Relaxed structures from a DFT study of As on Li's site in LiTaO3 (R3c)

They can include metastable forms and reference structures, such as a clean host or a free molecule. Learned potentials proposed many of the starting structures, and made any amorphous part.

A periodic cell (AsLi15O48Ta16, charge +4), relaxed in r2SCAN:
80
Lattice="5.1374 -8.8982 0 -5.1374 -8.8982 0 -5.1374 -2.9661 -9.201" pbc="T T T"
Li -5.165 -11.801 -9.187
Li -2.613 -7.467 -9.177
Li -7.632 -7.424 -9.185
Ta -5.134 -14.833 -8.466
Ta -2.568 -10.453 -8.442
Ta -7.775 -10.344 -8.44
Ta -5.076 -5.892 -8.44
Li -5.135 -8.893 -7.708
O -1.605 -15.014 -7.497
O -6.737 -11.678 -7.502
O -4.218 -10.603 -7.485
O -1.924 -8.897 -7.499
O -7.07 -8.841 -7.489
O -4.12 -7.25 -7.49
O -4.196 -19.421 -7.362
O -4.139 -16.137 -7.445
O -6.766 -15.043 -7.446
O -4.505 -13.32 -7.445
O -1.63 -11.724 -7.366
O -4.435 -4.444 -7.372
Li -2.574 -13.377 -6.871
Li -7.672 -13.333 -6.878
Li -0.026 -8.88 -6.867
Ta -2.603 -16.3 -6.21
Ta -5.134 -11.905 -6.219
Ta -0.003 -11.872 -6.241
Ta -2.538 -7.388 -6.215
O -3.206 -14.754 -5.207
O -6.168 -13.201 -5.21
O -0.908 -7.639 -5.197
O -3.52 -17.576 -5.137
O -1.004 -13.109 -5.081
O -3.57 -12.056 -5.137
O -5.889 -10.376 -5.143
O -0.568 -10.367 -5.084
O -3.49 -8.814 -5.149
O -6.039 -7.522 -5.141
O -3.191 -5.959 -5.139
O -3.56 -3.214 -5.072
Li -2.467 -10.474 -4.776
Li 2.437 -10.417 -4.773
Li -5.109 -5.803 -4.746
Li -5.136 -14.828 -4.601
Ta -5.134 -8.908 -4.243
Ta -2.614 -13.415 -3.883
Ta -0.042 -8.828 -3.88
Ta -2.488 -4.447 -3.886
Li 0.001 -11.859 -3.382
O -4.226 -13.552 -2.863
O 0.92 -13.618 -2.906
O -1.974 -11.778 -2.915
O 1.054 -10.196 -2.904
O 0.658 -7.352 -2.871
O -1.556 -5.781 -2.866
O -1.593 -14.66 -2.815
O -1.62 -9.079 -2.804
O -1.913 -2.948 -2.813
O -1.435 -17.942 -2.653
O -4.294 -10.072 -2.661
O -4.549 -7.588 -2.653
Li -2.541 -7.382 -2.285
Li 2.534 -7.4 -2.291
Li 0.01 -3.005 -2.279
Ta 0.024 -14.668 -1.596
Ta -2.444 -10.487 -1.596
Ta 2.415 -10.441 -1.598
Ta -0.002 -5.938 -1.566
As -5.14 -8.897 -1.419
O -0.831 -16.397 -0.597
O -3.531 -11.681 -0.56
O -3.512 -8.881 -0.604
O 1.93 -8.897 -0.561
O -1.058 -7.221 -0.558
O -3.531 -6.119 -0.558
O -0.583 -4.37 -0.558
O -0.794 -1.421 -0.6
O -0.701 -13.338 -0.493
O 1.618 -11.738 -0.5
O -0.927 -10.533 -0.494
O 1.643 -6.203 -0.549

A periodic cell (AsLi15O48Ta16, charge +2), relaxed in r2SCAN:
80
Lattice="5.1374 -8.8982 0 -5.1374 -8.8982 0 -5.1374 -2.9661 -9.201" pbc="T T T"
Li -7.66 -16.265 -9.155
Li -2.632 -16.298 -9.16
Li -5.105 -11.924 -9.16
As 0.014 -11.861 -9.032
Ta -5.138 -14.829 -8.457
Ta -7.554 -10.35 -8.522
Ta -2.666 -10.27 -8.514
Ta -5.186 -6.075 -8.521
O -4.25 -19.575 -7.672
O -1.47 -11.687 -7.657
O -4.548 -4.33 -7.665
O -4.123 -16.157 -7.511
O -6.795 -15.038 -7.512
O -1.645 -15.049 -7.49
O -4.487 -13.283 -7.517
O -6.69 -11.694 -7.489
O -4.218 -10.573 -7.489
O -7.041 -8.85 -7.495
O -1.929 -8.84 -7.498
O -4.141 -7.27 -7.493
Li -5.135 -17.791 -6.929
Li -7.709 -13.345 -6.934
Li -2.568 -13.346 -6.931
Li -5.133 -8.897 -6.748
Ta -2.58 -16.318 -6.15
Ta -5.126 -11.877 -6.148
Ta 0.001 -11.871 -6.069
Ta -2.566 -7.405 -6.149
O -3.585 -17.672 -5.238
O -3.222 -14.781 -5.201
O -6.127 -13.198 -5.196
O -0.993 -13.214 -5.24
O -3.453 -12.065 -5.23
O -5.756 -10.338 -5.197
O -0.666 -10.328 -5.247
O -3.576 -8.716 -5.193
O -6.077 -7.634 -5.189
O -0.917 -7.611 -5.198
O -3.232 -5.853 -5.239
O -3.468 -3.153 -5.248
Li -5.136 -14.831 -4.629
Li -7.669 -10.366 -4.572
Li -2.596 -10.359 -4.57
Li -5.136 -5.968 -4.569
Ta -2.584 -13.364 -3.88
Ta -0.004 -8.878 -3.883
Ta -2.549 -4.456 -3.883
Ta -5.138 -8.898 -3.844
O -1.645 -18.013 -2.889
O -1.558 -14.652 -2.927
O -4.23 -13.531 -2.913
O 0.923 -13.524 -2.93
O -1.898 -11.828 -2.932
O -4.123 -10.211 -2.886
O 0.981 -10.231 -2.928
O -1.634 -9.118 -2.93
O -4.501 -7.359 -2.893
O 0.672 -7.362 -2.919
O -1.576 -5.794 -2.914
O -1.939 -2.918 -2.939
Li -2.516 -16.315 -2.283
Li -2.595 -7.456 -2.293
Li -0.024 -2.92 -2.286
Li 0.004 -11.86 -2.235
Ta 0.039 -14.761 -1.606
Ta -2.523 -10.449 -1.608
Ta 2.495 -10.391 -1.606
Ta 0.002 -5.934 -1.648
O -1.06 -16.026 -0.616
O -0.636 -13.269 -0.618
O -3.586 -11.698 -0.61
O 1.539 -11.713 -0.616
O -0.902 -10.598 -0.609
O -3.077 -8.856 -0.62
O 1.949 -8.836 -0.613
O -0.939 -7.272 -0.611
O -3.484 -6.153 -0.61
O 1.626 -6.086 -0.609
O -0.683 -4.446 -0.616
O -0.999 -1.812 -0.618

A periodic cell (AsLi15O48Ta16, charge +4), relaxed in r2SCAN:
80
Lattice="5.1374 -8.8982 0 -5.1374 -8.8982 0 -5.1374 -2.9661 -9.201" pbc="T T T"
Li -7.636 -16.278 -9.165
Li -2.636 -16.299 -9.173
Li -5.11 -11.952 -9.174
As 0.008 -11.882 -8.9
Ta -7.559 -10.353 -8.497
Ta -2.664 -10.294 -8.495
Ta -5.16 -6.093 -8.491
Ta -5.131 -14.847 -8.448
O -4.29 -19.614 -7.66
O -1.42 -11.74 -7.658
O -4.538 -4.293 -7.659
O -4.11 -16.164 -7.503
O -6.781 -15.063 -7.502
O -1.639 -15.051 -7.497
O -4.49 -13.303 -7.507
O -6.69 -11.718 -7.502
O -4.173 -10.603 -7.472
O -7.065 -8.892 -7.473
O -1.908 -8.861 -7.506
O -4.139 -7.253 -7.474
Li -5.116 -17.797 -6.952
Li -7.677 -13.359 -6.954
Li -2.578 -13.376 -6.947
Li -5.124 -8.913 -6.712
Ta -2.588 -16.327 -6.138
Ta -5.112 -11.908 -6.14
Ta -2.546 -7.405 -6.136
Ta 0.008 -11.882 -5.998
O -3.609 -17.662 -5.208
O -3.212 -14.807 -5.162
O -6.122 -13.204 -5.166
O -0.951 -13.249 -5.167
O -3.449 -12.118 -5.201
O -5.741 -10.35 -5.224
O -0.694 -10.362 -5.171
O -3.571 -8.727 -5.216
O -6.071 -7.654 -5.211
O -0.922 -7.624 -5.155
O -3.194 -5.858 -5.203
O -3.463 -3.128 -5.167
Li -5.131 -14.843 -4.643
Li -2.646 -10.388 -4.592
Li -7.645 -10.319 -4.598
Li -5.093 -6.025 -4.592
Ta -2.569 -13.416 -3.855
Ta -5.129 -8.917 -3.873
Ta -0.036 -8.88 -3.859
Ta -2.508 -4.439 -3.857
O -1.653 -18.034 -2.942
O -4.21 -13.57 -2.875
O 0.956 -13.562 -2.866
O -1.919 -11.855 -2.871
O -4.104 -10.24 -2.935
O 0.992 -10.219 -2.869
O -4.489 -7.364 -2.94
O 0.654 -7.378 -2.878
O -1.55 -5.785 -2.879
O -1.571 -14.704 -2.834
O -1.645 -9.098 -2.833
O -1.889 -2.934 -2.839
Li -2.553 -16.366 -2.385
Li -2.59 -7.409 -2.384
Li -5.11 -11.843 -2.316
Li 0.006 -11.874 -2.209
Ta 0.091 -14.802 -1.623
Ta -2.56 -10.492 -1.623
Ta 2.494 -10.35 -1.622
Ta 0.011 -5.948 -1.633
O -0.599 -13.354 -0.585
O -3.605 -11.728 -0.608
O 1.591 -11.667 -0.583
O -0.966 -10.614 -0.581
O 1.952 -8.819 -0.615
O -0.988 -7.308 -0.612
O -3.45 -6.186 -0.608
O 1.685 -6.125 -0.605
O -0.671 -4.393 -0.618
O -0.789 -16.403 -0.535
O -3.51 -8.926 -0.537
O -0.812 -1.42 -0.54

A periodic cell (AsLi15O48Ta16, charge +2), relaxed in r2SCAN:
80
Lattice="5.1374 -8.8982 0 -5.1374 -8.8982 0 -5.1374 -2.9661 -9.201" pbc="T T T"
Li -7.641 -16.265 -9.164
Li -2.623 -16.343 -9.171
Li -5.141 -11.929 -9.159
As -0.107 -12.007 -9.056
Ta -5.126 -14.856 -8.46
Ta -7.615 -10.387 -8.488
Ta -2.68 -10.265 -8.541
Ta -5.169 -6.126 -8.513
O -1.466 -11.725 -7.718
O -4.557 -4.353 -7.68
O -4.2 -19.552 -7.566
O -4.118 -16.183 -7.511
O -6.79 -15.068 -7.524
O -1.633 -15.07 -7.498
O -4.482 -13.315 -7.515
O -6.678 -11.721 -7.492
O -4.213 -10.597 -7.497
O -7.026 -8.862 -7.508
O -1.922 -8.866 -7.499
O -4.138 -7.304 -7.49
Li -5.12 -17.818 -6.946
Li -7.691 -13.375 -6.943
Li -2.549 -13.377 -6.924
Li -5.142 -8.937 -6.755
Ta -2.563 -16.35 -6.165
Ta -5.121 -11.9 -6.161
Ta -2.557 -7.426 -6.15
Ta 0.031 -11.857 -6.098
O -0.989 -13.208 -5.273
O -0.669 -10.339 -5.252
O -3.569 -17.685 -5.222
O -3.205 -14.804 -5.221
O -6.126 -13.211 -5.193
O -3.451 -12.081 -5.239
O -5.746 -10.357 -5.203
O -3.559 -8.737 -5.191
O -6.063 -7.657 -5.193
O -0.903 -7.614 -5.202
O -3.221 -5.872 -5.246
O -3.467 -3.171 -5.224
Li -5.108 -14.828 -4.652
Li -7.653 -10.38 -4.598
Li -2.582 -10.387 -4.561
Li -5.147 -5.968 -4.585
Ta -2.575 -13.377 -3.903
Ta -0.008 -8.881 -3.905
Ta -2.548 -4.473 -3.879
Ta -5.129 -8.923 -3.85
O -1.541 -14.669 -2.958
O -1.639 -18.041 -2.893
O -4.221 -13.558 -2.935
O 0.928 -13.555 -2.93
O -1.894 -11.846 -2.944
O 0.972 -10.258 -2.933
O -4.117 -10.234 -2.884
O -1.625 -9.14 -2.949
O -4.49 -7.39 -2.891
O 0.674 -7.384 -2.911
O -1.583 -5.817 -2.91
O -1.929 -2.939 -2.914
Li -2.498 -16.323 -2.326
Li -5.141 -11.857 -2.326
Li -2.596 -7.493 -2.263
Li -0.019 -11.904 -2.239
Ta -0.015 -5.962 -1.656
Ta 0.028 -14.805 -1.608
Ta -2.511 -10.458 -1.605
Ta 2.447 -10.397 -1.633
O -1.119 -16.058 -0.671
O -0.684 -4.414 -0.652
O -0.623 -13.299 -0.623
O -3.586 -11.704 -0.602
O 1.569 -11.74 -0.612
O -0.876 -10.64 -0.627
O -2.99 -8.867 -0.64
O 1.919 -8.854 -0.629
O -0.936 -7.248 -0.589
O -3.502 -6.187 -0.602
O 1.613 -6.068 -0.598
O -0.998 -1.728 -0.565

A periodic cell (AsLi37O114Ta38, charge +4), relaxed in r2SCAN:
190
Lattice="7.706 10.3812 4.6005 12.8434 -1.483 -4.6005 -5.1374 11.8642 -4.6005" pbc="T T T"
O 8.393 8.907 -7.43
O 6.081 10.522 -7.431
O 8.635 11.718 -7.43
Li 10.298 8.87 -6.85
Li 5.096 8.891 -6.847
Li 7.715 13.385 -6.846
Ta 7.703 10.382 -6.243
Ta 10.285 5.914 -6.146
Ta 2.542 10.379 -6.145
Ta 10.281 14.852 -6.145
O 12.151 2.968 -5.174
O 9.263 4.603 -5.209
O 6.786 5.719 -5.213
O 11.927 5.707 -5.207
O 9.644 7.449 -5.2
O 4.508 7.472 -5.232
O 1.544 9.06 -5.205
O 11.821 9.072 -5.232
O -0.94 10.235 -5.175
O 4.193 10.169 -5.199
O 1.917 11.92 -5.209
O 12.199 11.921 -5.213
O 4.122 13.507 -5.213
O 9.272 13.529 -5.199
O 6.779 14.604 -5.232
O 11.927 14.624 -5.209
O 9.639 16.378 -5.206
O 11.898 17.942 -5.174
O 6.725 9.104 -5.135
O 9.299 10.175 -5.135
O 7.084 11.869 -5.136
Li 7.709 7.421 -4.651
Li 5.136 11.858 -4.654
Li 10.264 11.867 -4.655
Li 10.242 2.942 -4.563
Li 2.566 7.42 -4.568
Li 12.835 7.414 -4.569
Li -0.01 11.904 -4.565
Li 7.707 16.311 -4.568
Li 12.876 16.301 -4.563
Ta 10.241 -0.07 -3.851
Ta 7.678 4.404 -3.888
Ta 5.122 8.891 -3.876
Ta 10.284 8.893 -3.877
Ta -2.618 13.409 -3.851
Ta 2.537 13.392 -3.888
Ta 7.701 13.362 -3.876
Ta 12.892 13.35 -3.888
Ta 15.484 17.806 -3.851
Ta 12.85 4.45 -3.849
Ta -0.008 8.89 -3.849
Ta 10.265 17.806 -3.848
Li 7.703 10.381 -3.333
O 8.63 -0.198 -2.906
O 5.771 1.522 -2.898
O 10.929 1.496 -2.94
O 3.576 3.124 -2.932
O 8.709 3.103 -2.93
O 13.86 3.128 -2.912
O 6.049 4.223 -2.905
O 11.196 4.23 -2.91
O 3.19 5.966 -2.92
O 8.356 5.951 -2.899
O 13.494 5.972 -2.911
O 0.989 7.571 -2.911
O 6.127 7.569 -2.899
O 11.301 7.576 -2.91
O -1.658 8.677 -2.913
O 3.473 8.67 -2.909
O 8.63 8.678 -2.903
O 13.783 8.682 -2.919
O 0.628 10.433 -2.911
O 5.763 10.431 -2.902
O 10.927 10.424 -2.899
O 16.051 10.438 -2.932
O -1.606 12.031 -2.941
O 3.538 12.032 -2.899
O 8.713 12.037 -2.902
O 13.864 12.03 -2.906
O 16.342 13.139 -2.898
O 0.896 13.152 -2.928
O 6.053 13.154 -2.899
O 11.213 13.165 -2.899
O -1.923 14.87 -2.907
O 3.195 14.894 -2.906
O 8.335 14.901 -2.911
O 13.504 14.893 -2.929
O 0.996 16.486 -2.898
O 6.135 16.498 -2.92
O 11.284 16.484 -2.91
O 16.403 16.475 -2.908
O 3.48 17.585 -2.932
O 8.625 17.604 -2.91
O 13.785 17.619 -2.939
O 10.907 19.342 -2.912
Li 7.683 1.482 -2.252
Li 5.121 5.925 -2.251
Li 10.312 5.917 -2.331
Li 15.351 5.903 -2.279
Li -0.002 5.998 -2.278
Li 2.53 10.354 -2.33
Li 12.853 10.375 -2.251
Li 0.005 14.848 -2.252
Li 5.133 14.847 -2.251
Li 15.419 14.815 -2.252
Li 10.265 14.875 -2.331
Li 7.756 19.246 -2.282
Ta 7.718 7.331 -1.651
Ta 5.053 11.894 -1.652
Ta 10.337 11.921 -1.652
Ta 10.281 2.916 -1.614
Ta 5.092 2.955 -1.569
Ta 0.034 3.104 -1.637
Ta 2.553 7.398 -1.576
Ta 12.862 7.414 -1.576
Ta 17.84 7.379 -1.638
Ta 15.44 11.835 -1.569
Ta -0.051 11.882 -1.614
Ta 7.693 16.333 -1.575
Ta 12.879 16.347 -1.613
Ta 2.576 16.356 -1.569
Ta 5.236 20.662 -1.638
O 1.622 0.007 -0.657
O 4.043 1.61 -0.658
O 19.73 10.303 -0.657
O 17.13 11.599 -0.657
O 1.935 17.938 -0.657
O 1.758 20.837 -0.657
O 1.623 2.776 -0.599
O 6.754 2.754 -0.607
O 4.484 4.48 -0.591
O 9.623 4.482 -0.634
O 1.527 6.067 -0.64
O 6.691 6.09 -0.612
O 11.835 6.108 -0.609
O 4.192 7.173 -0.615
O 9.326 7.234 -0.599
O 14.528 7.191 -0.64
O 1.935 8.941 -0.61
O 6.973 8.895 -0.578
O 12.237 8.946 -0.615
O 17.33 8.92 -0.6
O 9.356 10.493 -0.578
O 14.423 10.546 -0.592
O 4.164 10.551 -0.599
O 1.633 11.669 -0.634
O 11.925 11.653 -0.612
O 6.78 11.759 -0.578
O 4.491 13.404 -0.612
O 9.617 13.362 -0.598
O 14.783 13.375 -0.607
O 1.57 15.018 -0.607
O 6.679 15.026 -0.616
O 11.851 14.996 -0.634
O 4.202 16.121 -0.592
O 9.338 16.099 -0.61
O 7.054 17.887 -0.639
O 4.155 19.452 -0.598
Li 5.031 8.835 -0.144
Li 10.378 8.843 -0.146
Li 7.697 13.47 -0.136
Li 7.667 4.44 0.031
Li 12.865 13.323 0.031
Li 2.574 13.383 0.03
Li 2.564 4.481 0.06
Li 15.382 8.882 0.059
Li 5.162 17.783 0.06
Ta 7.702 10.383 0.292
Ta 10.238 5.857 0.649
Ta 2.517 10.448 0.649
Ta 10.353 14.84 0.649
Ta 5.135 5.925 0.735
Ta 12.847 10.387 0.735
Ta 5.126 14.834 0.735
O 3.485 5.731 1.692
O 5.781 7.484 1.698
O 10.855 7.48 1.666
O 3.614 9.102 1.666
O 13.84 9.056 1.692
O 11.174 10.167 1.699
O 6.154 13.496 1.698
O 8.637 14.564 1.666
O 5.784 16.359 1.692
O 8.519 9.19 1.893
O 6.262 10.272 1.893
O 8.327 11.686 1.892
Li 7.681 7.363 2.279
Li 5.099 11.911 2.276
Li 10.329 11.872 2.278
As 7.704 10.382 3.121

A periodic cell (AsLi37O114Ta38, charge +2), relaxed in r2SCAN:
190
Lattice="7.706 10.3812 4.6005 12.8434 -1.483 -4.6005 -5.1374 11.8642 -4.6005" pbc="T T T"
As 7.723 10.387 -8.983
O 8.294 9.028 -7.691
O 6.244 10.555 -7.687
O 8.591 11.564 -7.692
Li 5.136 8.889 -6.909
Li 10.285 8.901 -6.908
Li 7.699 13.354 -6.907
Ta 10.299 5.952 -6.184
Ta 2.576 10.35 -6.184
Ta 10.246 14.841 -6.182
Ta 7.704 10.379 -6.082
O 12.21 3.069 -5.254
O 9.615 7.496 -5.265
O 6.721 9.032 -5.254
O -0.877 10.138 -5.254
O 4.254 10.169 -5.266
O 9.366 10.201 -5.257
O 7.033 11.908 -5.254
O 9.25 13.477 -5.265
O 11.788 17.937 -5.254
O 9.281 4.626 -5.227
O 6.79 5.728 -5.232
O 11.927 5.755 -5.216
O 4.495 7.46 -5.225
O 1.59 9.04 -5.215
O 11.842 9.061 -5.224
O 1.937 11.896 -5.227
O 12.195 11.913 -5.231
O 4.135 13.502 -5.231
O 6.783 14.622 -5.225
O 11.904 14.62 -5.227
O 9.602 16.349 -5.215
Li 10.296 3.024 -4.593
Li 2.567 7.392 -4.566
Li 12.863 7.424 -4.565
Li 0.046 11.813 -4.593
Li 7.688 16.325 -4.565
Li 12.781 16.299 -4.593
Li 7.711 7.396 -4.548
Li 5.119 11.868 -4.548
Li 10.287 11.876 -4.55
Ta 10.167 0.116 -3.955
Ta -2.401 13.386 -3.958
Ta 15.364 17.64 -3.957
Ta 7.74 4.457 -3.901
Ta 12.839 4.456 -3.878
Ta 0.009 8.898 -3.878
Ta 5.108 8.895 -3.872
Ta 10.29 8.874 -3.873
Ta 2.561 13.314 -3.899
Ta 7.719 13.373 -3.872
Ta 12.821 13.369 -3.899
Ta 10.272 17.789 -3.878
O 8.626 -0.199 -2.913
O 5.785 1.539 -2.944
O 10.918 1.534 -2.921
O 3.571 3.124 -2.927
O 8.71 3.126 -2.933
O 13.844 3.118 -2.937
O 11.192 4.238 -2.93
O 6.064 4.265 -2.939
O 3.216 5.991 -2.941
O 8.356 5.986 -2.935
O 13.492 5.983 -2.927
O 1.005 7.568 -2.928
O 6.146 7.589 -2.94
O 11.269 7.559 -2.93
O -1.651 8.698 -2.936
O 3.48 8.707 -2.929
O 8.625 8.696 -2.943
O 13.753 8.688 -2.94
O 0.644 10.434 -2.931
O 5.788 10.427 -2.944
O 10.904 10.426 -2.941
O 16.059 10.428 -2.926
O -1.56 12.024 -2.922
O 3.576 12.015 -2.936
O 8.706 12.019 -2.943
O 13.826 12.017 -2.938
O 0.923 13.14 -2.933
O 6.069 13.128 -2.94
O 11.188 13.141 -2.935
O 16.325 13.138 -2.943
O -1.914 14.876 -2.912
O 3.231 14.861 -2.939
O 8.369 14.878 -2.93
O 13.487 14.877 -2.934
O 1.011 16.465 -2.944
O 6.15 16.464 -2.941
O 11.284 16.471 -2.932
O 16.411 16.467 -2.913
O 3.49 17.591 -2.925
O 8.622 17.59 -2.927
O 13.764 17.587 -2.921
O 10.928 19.328 -2.937
Li 7.693 1.488 -2.256
Li 10.274 5.926 -2.266
Li 15.391 5.914 -2.28
Li -0.005 5.959 -2.28
Li 5.138 5.966 -2.278
Li 2.565 10.383 -2.265
Li 7.706 10.38 -2.253
Li 12.813 10.364 -2.279
Li 0.015 14.838 -2.252
Li 5.167 14.811 -2.278
Li 10.28 14.832 -2.266
Li 15.413 14.814 -2.257
Li 7.734 19.268 -2.28
Ta 0.03 3.038 -1.628
Ta 5.188 3.022 -1.637
Ta 10.273 2.958 -1.579
Ta 2.56 7.411 -1.575
Ta 7.708 7.423 -1.582
Ta 12.851 7.409 -1.576
Ta 17.909 7.403 -1.627
Ta -0.003 11.869 -1.578
Ta 5.144 11.857 -1.582
Ta 10.267 11.861 -1.583
Ta 15.344 11.876 -1.633
Ta 2.594 16.244 -1.634
Ta 7.709 16.322 -1.576
Ta 12.852 16.315 -1.579
Ta 5.187 20.7 -1.629
O 2.089 0.039 -0.636
O 4.203 1.647 -0.624
O 1.646 2.745 -0.627
O 6.799 2.755 -0.646
O 4.484 4.493 -0.638
O 9.618 4.495 -0.628
O 1.567 6.1 -0.618
O 6.696 6.095 -0.641
O 11.831 6.087 -0.64
O 4.216 7.2 -0.641
O 9.354 7.209 -0.628
O 14.484 7.205 -0.62
O 7.066 8.947 -0.621
O 12.204 8.947 -0.639
O 17.352 8.947 -0.626
O 1.925 8.956 -0.641
O 4.136 10.539 -0.628
O 9.268 10.544 -0.621
O 14.415 10.534 -0.637
O 19.473 10.69 -0.637
O 11.923 11.647 -0.642
O 1.655 11.668 -0.629
O 6.786 11.652 -0.622
O 17.023 11.707 -0.622
O 4.502 13.398 -0.641
O 9.629 13.394 -0.629
O 14.765 13.408 -0.646
O 1.556 14.978 -0.646
O 6.699 14.994 -0.64
O 11.848 14.979 -0.629
O 4.22 16.113 -0.639
O 9.364 16.1 -0.642
O 1.899 17.78 -0.619
O 7.069 17.838 -0.62
O 4.127 19.448 -0.626
O 1.562 20.409 -0.646
Li 2.558 4.475 0.027
Li 7.691 4.452 0.002
Li 5.139 8.886 -0.007
Li 10.282 8.903 -0.008
Li 15.396 8.875 0.026
Li 7.698 13.35 -0.007
Li 12.847 13.33 -0.001
Li 2.581 13.355 0.003
Li 5.165 17.79 0.027
Ta 5.131 5.922 0.709
Ta 10.267 5.905 0.702
Ta 2.552 10.398 0.703
Ta 7.707 10.38 0.732
Ta 12.855 10.378 0.709
Ta 5.135 14.84 0.709
Ta 10.301 14.836 0.702
O 5.76 7.46 1.649
O 3.48 5.706 1.671
O 10.947 7.444 1.659
O 3.544 9.042 1.659
O 8.717 9.064 1.693
O 13.869 9.058 1.67
O 6.062 10.166 1.693
O 11.209 10.157 1.653
O 8.343 11.913 1.693
O 6.151 13.526 1.651
O 8.63 14.656 1.659
O 5.771 16.379 1.67
Li 7.682 7.421 2.271
Li 10.281 11.841 2.269
Li 5.155 11.88 2.274
